Relaxed structures: AgCu2Sn

In AgCu2Sn, every Ag atom was replaced by Co, Ni, Pd or Au. Each began in the structure of AgCu2Sn, and the atoms and the lattice relaxed within its symmetry.

AgCu2Sn (P-6m2), relaxed in LDA (VASP):
{"group": "P-6m2", "cell": {"a": 4.034, "c": 4.755}, "sites": [["Ag", "1f", "2/3", "1/3", 0.5], ["Cu", "2g", 0, 0, 0.2517], ["Sn", "1c", "1/3", "2/3", 0]]}

CoCu2Sn (P-6m2), spin-polarized, not the ground state, unstable to distortion according to a learned potential, relaxed in PBEsol (GPAW):
{"group": "P-6m2", "cell": {"a": 3.868, "c": 4.769}, "sites": [["Co", "1f", "2/3", "1/3", 0.5], ["Cu", "2g", 0, 0, 0.2609], ["Sn", "1c", "1/3", "2/3", 0]]}

CoCu2Sn (P-6m2), spin-polarized, not the ground state, unstable to distortion according to a learned potential, relaxed in LDA (VASP):
{"group": "P-6m2", "cell": {"a": 3.808, "c": 4.717}, "sites": [["Co", "1f", "2/3", "1/3", 0.5], ["Cu", "2g", 0, 0, 0.2622], ["Sn", "1c", "1/3", "2/3", 0]]}

NiCu2Sn (P-6m2), unstable to distortion according to a learned potential, relaxed in PBEsol (GPAW):
{"group": "P-6m2", "cell": {"a": 3.856, "c": 4.801}, "sites": [["Cu", "2g", 0, 0, 0.2615], ["Ni", "1f", "2/3", "1/3", 0.5], ["Sn", "1c", "1/3", "2/3", 0]]}

NiCu2Sn (P-6m2), unstable to distortion according to a learned potential, relaxed in LDA (VASP):
{"group": "P-6m2", "cell": {"a": 3.816, "c": 4.745}, "sites": [["Cu", "2g", 0, 0, 0.2621], ["Ni", "1f", "2/3", "1/3", 0.5], ["Sn", "1c", "1/3", "2/3", 0]]}

PdCu2Sn (P-6m2), unstable to distortion according to a learned potential, relaxed in r2SCAN (VASP):
{"group": "P-6m2", "cell": {"a": 4.0, "c": 4.848}, "sites": [["Cu", "2g", 0, 0, 0.2541], ["Pd", "1f", "2/3", "1/3", 0.5], ["Sn", "1c", "1/3", "2/3", 0]]}

PdCu2Sn (P-6m2), unstable to distortion according to a learned potential, relaxed in LDA (VASP):
{"group": "P-6m2", "cell": {"a": 3.929, "c": 4.767}, "sites": [["Cu", "2g", 0, 0, 0.2546], ["Pd", "1f", "2/3", "1/3", 0.5], ["Sn", "1c", "1/3", "2/3", 0]]}

AuCu2Sn (P-6m2), unstable to distortion according to a learned potential, relaxed in r2SCAN (VASP):
{"group": "P-6m2", "cell": {"a": 4.085, "c": 4.874}, "sites": [["Au", "1f", "2/3", "1/3", 0.5], ["Cu", "2g", 0, 0, 0.2516], ["Sn", "1c", "1/3", "2/3", 0]]}

AuCu2Sn (P-6m2), unstable to distortion according to a learned potential, relaxed in LDA (VASP):
{"group": "P-6m2", "cell": {"a": 4.015, "c": 4.786}, "sites": [["Au", "1f", "2/3", "1/3", 0.5], ["Cu", "2g", 0, 0, 0.2521], ["Sn", "1c", "1/3", "2/3", 0]]}

NiCu2Sn (P-6m2), held on the lattice of AgCu2Sn, relaxed in r2SCAN (VASP):
{"group": "P-6m2", "cell": {"a": 4.118, "c": 4.843}, "sites": [["Cu", "2g", 0, 0, 0.2586], ["Ni", "1f", "2/3", "1/3", 0.5], ["Sn", "1c", "1/3", "2/3", 0]]}

NiCu2Sn (P-6m2), held on the lattice of AgCu2Sn, relaxed in PBEsol (GPAW):
{"group": "P-6m2", "cell": {"a": 4.08, "c": 4.814}, "sites": [["Cu", "2g", 0, 0, 0.2584], ["Ni", "1f", "2/3", "1/3", 0.5], ["Sn", "1c", "1/3", "2/3", 0]]}

NiCu2Sn (P-6m2), held on the lattice of AgCu2Sn, relaxed in LDA (VASP):
{"group": "P-6m2", "cell": {"a": 4.034, "c": 4.755}, "sites": [["Cu", "2g", 0, 0, 0.259], ["Ni", "1f", "2/3", "1/3", 0.5], ["Sn", "1c", "1/3", "2/3", 0]]}
